Relaxed structures: RbMg3ZnPAs2

In RbMg3ZnPAs2, every Mg atom was replaced by Be, Ca, Sr or Cd. Each began in the structure of RbMg3ZnPAs2, and the atoms and the lattice relaxed within its symmetry.

RbMg3ZnPAs2 (Pmm2), relaxed in PBEsol+D3(BJ)+U (VASP):
{"group": "Pmm2", "cell": {"a": 4.177, "b": 4.312, "c": 9.92}, "sites": [["As", "1d", 0.5, 0.5, 0.1952], ["As", "1d", 0.5, 0.5, 0.7972], ["Mg", "1b", 0, 0.5, 0.3462], ["Mg", "1c", 0.5, 0, 0.3355], ["Mg", "1c", 0.5, 0, 0.6566], ["P", "1a", 0, 0, 0.5019], ["Rb", "1a", 0, 0, 0.9979], ["Zn", "1b", 0, 0.5, 0.6629]]}

RbMg3ZnPAs2 (Pmm2), relaxed in LAK (VASP):
{"group": "Pmm2", "cell": {"a": 4.28, "b": 4.404, "c": 10.497}, "sites": [["As", "1d", 0.5, 0.5, 0.2109], ["As", "1d", 0.5, 0.5, 0.7834], ["Mg", "1b", 0, 0.5, 0.3497], ["Mg", "1c", 0.5, 0, 0.3411], ["Mg", "1c", 0.5, 0, 0.6494], ["P", "1a", 0, 0, 0.4983], ["Rb", "1a", 0, 0, 0.0022], ["Zn", "1b", 0, 0.5, 0.6584]]}

RbMg3ZnPAs2 (Pmm2), relaxed in mBEEF (VASP):
{"group": "Pmm2", "cell": {"a": 4.257, "b": 4.407, "c": 10.485}, "sites": [["As", "1d", 0.5, 0.5, 0.2129], ["As", "1d", 0.5, 0.5, 0.7812], ["Mg", "1b", 0, 0.5, 0.3514], ["Mg", "1c", 0.5, 0, 0.3401], ["Mg", "1c", 0.5, 0, 0.6468], ["P", "1a", 0, 0, 0.4977], ["Rb", "1a", 0, 0, 0.0018], ["Zn", "1b", 0, 0.5, 0.6615]]}

RbMg3ZnPAs2 (Pmm2), relaxed in r2SCANh (our DFT code):
{"group": "Pmm2", "cell": {"a": 4.258, "b": 4.402, "c": 10.401}, "sites": [["As", "1d", 0.5, 0.5, 0.2103], ["As", "1d", 0.5, 0.5, 0.7836], ["Mg", "1b", 0, 0.5, 0.3499], ["Mg", "1c", 0.5, 0, 0.3395], ["Mg", "1c", 0.5, 0, 0.6504], ["P", "1a", 0, 0, 0.4995], ["Rb", "1a", 0, 0, 0.0006], ["Zn", "1b", 0, 0.5, 0.6595]]}

RbMg3ZnPAs2 (Pmm2), relaxed in HSE06 (our DFT code):
{"group": "Pmm2", "cell": {"a": 4.275, "b": 4.412, "c": 10.459}, "sites": [["As", "1d", 0.5, 0.5, 0.2106], ["As", "1d", 0.5, 0.5, 0.7831], ["Mg", "1b", 0, 0.5, 0.35], ["Mg", "1c", 0.5, 0, 0.3403], ["Mg", "1c", 0.5, 0, 0.6498], ["P", "1a", 0, 0, 0.4993], ["Rb", "1a", 0, 0, 0.0017], ["Zn", "1b", 0, 0.5, 0.6586]]}

RbMg3ZnPAs2 (Pmm2), relaxed in optB88-vdW (SIESTA):
{"group": "Pmm2", "cell": {"a": 4.306, "b": 4.425, "c": 10.329}, "sites": [["As", "1d", 0.5, 0.5, 0.2021], ["As", "1d", 0.5, 0.5, 0.7936], ["Mg", "1b", 0, 0.5, 0.3469], ["Mg", "1c", 0.5, 0, 0.3371], ["Mg", "1c", 0.5, 0, 0.6544], ["P", "1a", 0, 0, 0.4998], ["Rb", "1a", 0, 0, 0.9981], ["Zn", "1b", 0, 0.5, 0.6612]]}

RbBe3ZnPAs2 (Pmm2), unstable to distortion according to a learned potential, relaxed in PBEsol (our DFT code):
{"group": "Pmm2", "cell": {"a": 3.777, "b": 3.835, "c": 9.933}, "sites": [["As", "1d", 0.5, 0.5, 0.2211], ["As", "1d", 0.5, 0.5, 0.7691], ["Be", "1b", 0, 0.5, 0.3536], ["Be", "1b", 0, 0.5, 0.6448], ["Be", "1c", 0.5, 0, 0.6472], ["P", "1a", 0, 0, 0.5146], ["Rb", "1a", 0, 0, 0.9931], ["Zn", "1c", 0.5, 0, 0.3629]]}

RbBe3ZnPAs2 (Pmm2), unstable to distortion according to a learned potential, relaxed in PBEsol+D3(BJ)+U (VASP):
{"group": "Pmm2", "cell": {"a": 3.722, "b": 3.777, "c": 9.682}, "sites": [["As", "1d", 0.5, 0.5, 0.2163], ["As", "1d", 0.5, 0.5, 0.7747], ["Be", "1b", 0, 0.5, 0.3536], ["Be", "1b", 0, 0.5, 0.6464], ["Be", "1c", 0.5, 0, 0.6482], ["P", "1a", 0, 0, 0.513], ["Rb", "1a", 0, 0, 0.9944], ["Zn", "1c", 0.5, 0, 0.3602]]}

RbBe3ZnPAs2 (Pmm2), unstable to distortion according to a learned potential, relaxed in mBEEF (VASP):
{"group": "Pmm2", "cell": {"a": 3.802, "b": 3.863, "c": 10.208}, "sites": [["As", "1d", 0.5, 0.5, 0.2307], ["As", "1d", 0.5, 0.5, 0.761], ["Be", "1b", 0, 0.5, 0.3534], ["Be", "1b", 0, 0.5, 0.6417], ["Be", "1c", 0.5, 0, 0.6447], ["P", "1a", 0, 0, 0.516], ["Rb", "1a", 0, 0, 0.99], ["Zn", "1c", 0.5, 0, 0.3692]]}

RbBe3ZnPAs2 (Pmm2), unstable to distortion according to a learned potential, relaxed in r2SCANh (our DFT code):
{"group": "Pmm2", "cell": {"a": 3.797, "b": 3.868, "c": 10.068}, "sites": [["As", "1d", 0.5, 0.5, 0.2251], ["As", "1d", 0.5, 0.5, 0.7659], ["Be", "1b", 0, 0.5, 0.3526], ["Be", "1b", 0, 0.5, 0.6447], ["Be", "1c", 0.5, 0, 0.6472], ["P", "1a", 0, 0, 0.5141], ["Rb", "1a", 0, 0, 0.9933], ["Zn", "1c", 0.5, 0, 0.3636]]}

RbBe3ZnPAs2 (Pmm2), unstable to distortion according to a learned potential, relaxed in HSE06 (our DFT code):
{"group": "Pmm2", "cell": {"a": 3.798, "b": 3.877, "c": 10.112}, "sites": [["As", "1d", 0.5, 0.5, 0.2257], ["As", "1d", 0.5, 0.5, 0.7651], ["Be", "1b", 0, 0.5, 0.3535], ["Be", "1b", 0, 0.5, 0.644], ["Be", "1c", 0.5, 0, 0.6467], ["P", "1a", 0, 0, 0.5154], ["Rb", "1a", 0, 0, 0.9921], ["Zn", "1c", 0.5, 0, 0.3642]]}

RbCa3ZnPAs2 (Pmm2), unstable to distortion according to a learned potential, relaxed in PBEsol (our DFT code):
{"group": "Pmm2", "cell": {"a": 4.429, "b": 5.045, "c": 10.671}, "sites": [["As", "1d", 0.5, 0.5, 0.1984], ["As", "1d", 0.5, 0.5, 0.7852], ["Ca", "1b", 0, 0.5, 0.3689], ["Ca", "1c", 0.5, 0, 0.3128], ["Ca", "1c", 0.5, 0, 0.6521], ["P", "1a", 0, 0, 0.4962], ["Rb", "1a", 0, 0, 0.0021], ["Zn", "1b", 0, 0.5, 0.6778]]}

RbCa3ZnPAs2 (Pmm2), unstable to distortion according to a learned potential, relaxed in PBEsol+D3(BJ)+U (VASP):
{"group": "Pmm2", "cell": {"a": 4.369, "b": 4.951, "c": 10.164}, "sites": [["As", "1d", 0.5, 0.5, 0.1843], ["As", "1d", 0.5, 0.5, 0.7989], ["Ca", "1b", 0, 0.5, 0.3647], ["Ca", "1c", 0.5, 0, 0.3082], ["Ca", "1c", 0.5, 0, 0.6606], ["P", "1a", 0, 0, 0.4994], ["Rb", "1a", 0, 0, 0.9954], ["Zn", "1b", 0, 0.5, 0.6819]]}

RbCa3ZnPAs2 (Pmm2), unstable to distortion according to a learned potential, relaxed in mBEEF (VASP):
{"group": "Pmm2", "cell": {"a": 4.495, "b": 5.119, "c": 11.054}, "sites": [["As", "1d", 0.5, 0.5, 0.2016], ["As", "1d", 0.5, 0.5, 0.7831], ["Ca", "1b", 0, 0.5, 0.3677], ["Ca", "1c", 0.5, 0, 0.3123], ["Ca", "1c", 0.5, 0, 0.6446], ["P", "1a", 0, 0, 0.4909], ["Rb", "1a", 0, 0, 0.0058], ["Zn", "1b", 0, 0.5, 0.6874]]}

RbCa3ZnPAs2 (Pmm2), unstable to distortion according to a learned potential, relaxed in r2SCANh (our DFT code):
{"group": "Pmm2", "cell": {"a": 4.476, "b": 5.095, "c": 10.913}, "sites": [["As", "1d", 0.5, 0.5, 0.2033], ["As", "1d", 0.5, 0.5, 0.7796], ["Ca", "1b", 0, 0.5, 0.3684], ["Ca", "1c", 0.5, 0, 0.3147], ["Ca", "1c", 0.5, 0, 0.6486], ["P", "1a", 0, 0, 0.4947], ["Rb", "1a", 0, 0, 0.0051], ["Zn", "1b", 0, 0.5, 0.679]]}

RbCa3ZnPAs2 (Pmm2), unstable to distortion according to a learned potential, relaxed in HSE06 (our DFT code):
{"group": "Pmm2", "cell": {"a": 4.5, "b": 5.106, "c": 11.007}, "sites": [["As", "1d", 0.5, 0.5, 0.2044], ["As", "1d", 0.5, 0.5, 0.7777], ["Ca", "1b", 0, 0.5, 0.368], ["Ca", "1c", 0.5, 0, 0.3163], ["Ca", "1c", 0.5, 0, 0.647], ["P", "1a", 0, 0, 0.4943], ["Rb", "1a", 0, 0, 0.0086], ["Zn", "1b", 0, 0.5, 0.6772]]}

RbSr3ZnPAs2 (Pmm2), unstable to distortion according to a learned potential, relaxed in PBEsol (our DFT code):
{"group": "Pmm2", "cell": {"a": 4.516, "b": 5.456, "c": 11.214}, "sites": [["As", "1d", 0.5, 0.5, 0.1922], ["As", "1d", 0.5, 0.5, 0.7822], ["P", "1a", 0, 0, 0.4873], ["Rb", "1a", 0, 0, 0.002], ["Sr", "1b", 0, 0.5, 0.3821], ["Sr", "1c", 0.5, 0, 0.3006], ["Sr", "1c", 0.5, 0, 0.6514], ["Zn", "1b", 0, 0.5, 0.6956]]}

RbSr3ZnPAs2 (Pmm2), unstable to distortion according to a learned potential, relaxed in PBEsol+D3(BJ)+U (VASP):
{"group": "Pmm2", "cell": {"a": 4.451, "b": 5.336, "c": 10.56}, "sites": [["As", "1d", 0.5, 0.5, 0.1748], ["As", "1d", 0.5, 0.5, 0.8009], ["P", "1a", 0, 0, 0.4929], ["Rb", "1a", 0, 0, 0.9938], ["Sr", "1b", 0, 0.5, 0.3751], ["Sr", "1c", 0.5, 0, 0.2939], ["Sr", "1c", 0.5, 0, 0.663], ["Zn", "1b", 0, 0.5, 0.6988]]}

RbSr3ZnPAs2 (Pmm2), unstable to distortion according to a learned potential, relaxed in mBEEF (VASP):
{"group": "Pmm2", "cell": {"a": 4.611, "b": 5.518, "c": 11.546}, "sites": [["As", "1d", 0.5, 0.5, 0.1954], ["As", "1d", 0.5, 0.5, 0.7823], ["P", "1a", 0, 0, 0.4811], ["Rb", "1a", 0, 0, 0.0032], ["Sr", "1b", 0, 0.5, 0.3783], ["Sr", "1c", 0.5, 0, 0.3003], ["Sr", "1c", 0.5, 0, 0.6431], ["Zn", "1b", 0, 0.5, 0.7097]]}

RbSr3ZnPAs2 (Pmm2), unstable to distortion according to a learned potential, relaxed in r2SCANh (our DFT code):
{"group": "Pmm2", "cell": {"a": 4.583, "b": 5.484, "c": 11.44}, "sites": [["As", "1d", 0.5, 0.5, 0.1979], ["As", "1d", 0.5, 0.5, 0.7784], ["P", "1a", 0, 0, 0.4896], ["Rb", "1a", 0, 0, 0.0106], ["Sr", "1b", 0, 0.5, 0.3748], ["Sr", "1c", 0.5, 0, 0.3036], ["Sr", "1c", 0.5, 0, 0.6479], ["Zn", "1b", 0, 0.5, 0.6907]]}

RbSr3ZnPAs2 (Pmm2), unstable to distortion according to a learned potential, relaxed in HSE06 (our DFT code):
{"group": "Pmm2", "cell": {"a": 4.608, "b": 5.485, "c": 11.558}, "sites": [["As", "1d", 0.5, 0.5, 0.2002], ["As", "1d", 0.5, 0.5, 0.7749], ["P", "1a", 0, 0, 0.4894], ["Rb", "1a", 0, 0, 0.0152], ["Sr", "1b", 0, 0.5, 0.3746], ["Sr", "1c", 0.5, 0, 0.3063], ["Sr", "1c", 0.5, 0, 0.6456], ["Zn", "1b", 0, 0.5, 0.6872]]}

RbCd3ZnPAs2 (Pmm2), unstable to distortion according to a learned potential, relaxed in PBEsol (our DFT code):
{"group": "Pmm2", "cell": {"a": 4.305, "b": 4.402, "c": 10.288}, "sites": [["As", "1d", 0.5, 0.5, 0.1874], ["As", "1d", 0.5, 0.5, 0.7997], ["Cd", "1b", 0, 0.5, 0.3445], ["Cd", "1c", 0.5, 0, 0.3346], ["Cd", "1c", 0.5, 0, 0.6566], ["P", "1a", 0, 0, 0.5065], ["Rb", "1a", 0, 0, 0.9973], ["Zn", "1b", 0, 0.5, 0.6668]]}

RbCd3ZnPAs2 (Pmm2), unstable to distortion according to a learned potential, relaxed in PBEsol+D3(BJ)+U (VASP):
{"group": "Pmm2", "cell": {"a": 4.247, "b": 4.333, "c": 9.919}, "sites": [["As", "1d", 0.5, 0.5, 0.1759], ["As", "1d", 0.5, 0.5, 0.8099], ["Cd", "1b", 0, 0.5, 0.341], ["Cd", "1c", 0.5, 0, 0.3311], ["Cd", "1c", 0.5, 0, 0.6616], ["P", "1a", 0, 0, 0.5084], ["Rb", "1a", 0, 0, 0.9958], ["Zn", "1b", 0, 0.5, 0.6696]]}

RbCd3ZnPAs2 (Pmm2), unstable to distortion according to a learned potential, relaxed in LAK (VASP):
{"group": "Pmm2", "cell": {"a": 4.412, "b": 4.541, "c": 10.679}, "sites": [["As", "1d", 0.5, 0.5, 0.1929], ["As", "1d", 0.5, 0.5, 0.7935], ["Cd", "1b", 0, 0.5, 0.346], ["Cd", "1c", 0.5, 0, 0.3339], ["Cd", "1c", 0.5, 0, 0.6544], ["P", "1a", 0, 0, 0.5055], ["Rb", "1a", 0, 0, 0.9982], ["Zn", "1b", 0, 0.5, 0.669]]}

RbCd3ZnPAs2 (Pmm2), unstable to distortion according to a learned potential, relaxed in r2SCANh (our DFT code):
{"group": "Pmm2", "cell": {"a": 4.337, "b": 4.444, "c": 10.537}, "sites": [["As", "1d", 0.5, 0.5, 0.1943], ["As", "1d", 0.5, 0.5, 0.7933], ["Cd", "1b", 0, 0.5, 0.346], ["Cd", "1c", 0.5, 0, 0.3356], ["Cd", "1c", 0.5, 0, 0.6541], ["P", "1a", 0, 0, 0.5056], ["Rb", "1a", 0, 0, 0.9975], ["Zn", "1b", 0, 0.5, 0.6671]]}

RbCd3ZnPAs2 (Pmm2), unstable to distortion according to a learned potential, relaxed in HSE06 (our DFT code):
{"group": "Pmm2", "cell": {"a": 4.363, "b": 4.464, "c": 10.599}, "sites": [["As", "1d", 0.5, 0.5, 0.1961], ["As", "1d", 0.5, 0.5, 0.7919], ["Cd", "1b", 0, 0.5, 0.3464], ["Cd", "1c", 0.5, 0, 0.3363], ["Cd", "1c", 0.5, 0, 0.6533], ["P", "1a", 0, 0, 0.5052], ["Rb", "1a", 0, 0, 0.9982], ["Zn", "1b", 0, 0.5, 0.6659]]}

RbCd3ZnPAs2 (Pmm2), unstable to distortion according to a learned potential, relaxed in rev-vdW-DF2 (CP2K):
{"group": "Pmm2", "cell": {"a": 4.375, "b": 4.48, "c": 10.387}, "sites": [["As", "1d", 0.5, 0.5, 0.184], ["As", "1d", 0.5, 0.5, 0.803], ["Cd", "1b", 0, 0.5, 0.3437], ["Cd", "1c", 0.5, 0, 0.3324], ["Cd", "1c", 0.5, 0, 0.6571], ["P", "1a", 0, 0, 0.5063], ["Rb", "1a", 0, 0, 0.9972], ["Zn", "1b", 0, 0.5, 0.6699]]}

RbCd3ZnPAs2 (Pmm2), unstable to distortion according to a learned potential, relaxed in optB88-vdW (SIESTA):
{"group": "Pmm2", "cell": {"a": 4.387, "b": 4.476, "c": 10.366}, "sites": [["As", "1d", 0.5, 0.5, 0.1819], ["As", "1d", 0.5, 0.5, 0.8058], ["Cd", "1b", 0, 0.5, 0.3432], ["Cd", "1c", 0.5, 0, 0.3309], ["Cd", "1c", 0.5, 0, 0.6586], ["P", "1a", 0, 0, 0.5071], ["Rb", "1a", 0, 0, 0.9959], ["Zn", "1b", 0, 0.5, 0.67]]}

RbCd3ZnPAs2 (Pmm2), held on the lattice of RbMg3ZnPAs2, relaxed in r2SCAN (our DFT code):
{"group": "Pmm2", "cell": {"a": 4.259, "b": 4.407, "c": 10.401}, "sites": [["As", "1d", 0.5, 0.5, 0.1871], ["As", "1d", 0.5, 0.5, 0.7997], ["Cd", "1b", 0, 0.5, 0.3448], ["Cd", "1c", 0.5, 0, 0.3322], ["Cd", "1c", 0.5, 0, 0.6572], ["P", "1a", 0, 0, 0.5059], ["Rb", "1a", 0, 0, 0.997], ["Zn", "1b", 0, 0.5, 0.6693]]}

RbCd3ZnPAs2 (Pmm2), held on the lattice of RbMg3ZnPAs2, relaxed in PBEsol (our DFT code):
{"group": "Pmm2", "cell": {"a": 4.238, "b": 4.386, "c": 10.251}, "sites": [["As", "1d", 0.5, 0.5, 0.184], ["As", "1d", 0.5, 0.5, 0.8028], ["Cd", "1b", 0, 0.5, 0.3445], ["Cd", "1c", 0.5, 0, 0.3321], ["Cd", "1c", 0.5, 0, 0.6585], ["P", "1a", 0, 0, 0.5062], ["Rb", "1a", 0, 0, 0.9973], ["Zn", "1b", 0, 0.5, 0.6679]]}

RbCd3ZnPAs2 (Pmm2), held on the lattice of RbMg3ZnPAs2, relaxed in PBEsol+D3(BJ)+U (VASP):
{"group": "Pmm2", "cell": {"a": 4.177, "b": 4.312, "c": 9.92}, "sites": [["As", "1d", 0.5, 0.5, 0.1733], ["As", "1d", 0.5, 0.5, 0.8122], ["Cd", "1b", 0, 0.5, 0.3415], ["Cd", "1c", 0.5, 0, 0.329], ["Cd", "1c", 0.5, 0, 0.6631], ["P", "1a", 0, 0, 0.508], ["Rb", "1a", 0, 0, 0.9961], ["Zn", "1b", 0, 0.5, 0.6703]]}

RbCd3ZnPAs2 (Pmm2), held on the lattice of RbMg3ZnPAs2, relaxed in mBEEF (VASP):
{"group": "Pmm2", "cell": {"a": 4.258, "b": 4.404, "c": 10.487}, "sites": [["As", "1d", 0.5, 0.5, 0.1905], ["As", "1d", 0.5, 0.5, 0.7973], ["Cd", "1b", 0, 0.5, 0.3446], ["Cd", "1c", 0.5, 0, 0.3326], ["Cd", "1c", 0.5, 0, 0.6573], ["P", "1a", 0, 0, 0.5058], ["Rb", "1a", 0, 0, 0.997], ["Zn", "1b", 0, 0.5, 0.6683]]}

RbCd3ZnPAs2 (Pmm2), held on the lattice of RbMg3ZnPAs2, relaxed in r2SCANh (our DFT code):
{"group": "Pmm2", "cell": {"a": 4.258, "b": 4.402, "c": 10.4}, "sites": [["As", "1d", 0.5, 0.5, 0.1882], ["As", "1d", 0.5, 0.5, 0.7991], ["Cd", "1b", 0, 0.5, 0.3448], ["Cd", "1c", 0.5, 0, 0.3324], ["Cd", "1c", 0.5, 0, 0.657], ["P", "1a", 0, 0, 0.5056], ["Rb", "1a", 0, 0, 0.9971], ["Zn", "1b", 0, 0.5, 0.6692]]}

RbCd3ZnPAs2 (Pmm2), held on the lattice of RbMg3ZnPAs2, relaxed in HSE06 (our DFT code):
{"group": "Pmm2", "cell": {"a": 4.275, "b": 4.412, "c": 10.459}, "sites": [["As", "1d", 0.5, 0.5, 0.1894], ["As", "1d", 0.5, 0.5, 0.7985], ["Cd", "1b", 0, 0.5, 0.345], ["Cd", "1c", 0.5, 0, 0.333], ["Cd", "1c", 0.5, 0, 0.6564], ["P", "1a", 0, 0, 0.5052], ["Rb", "1a", 0, 0, 0.9976], ["Zn", "1b", 0, 0.5, 0.6682]]}
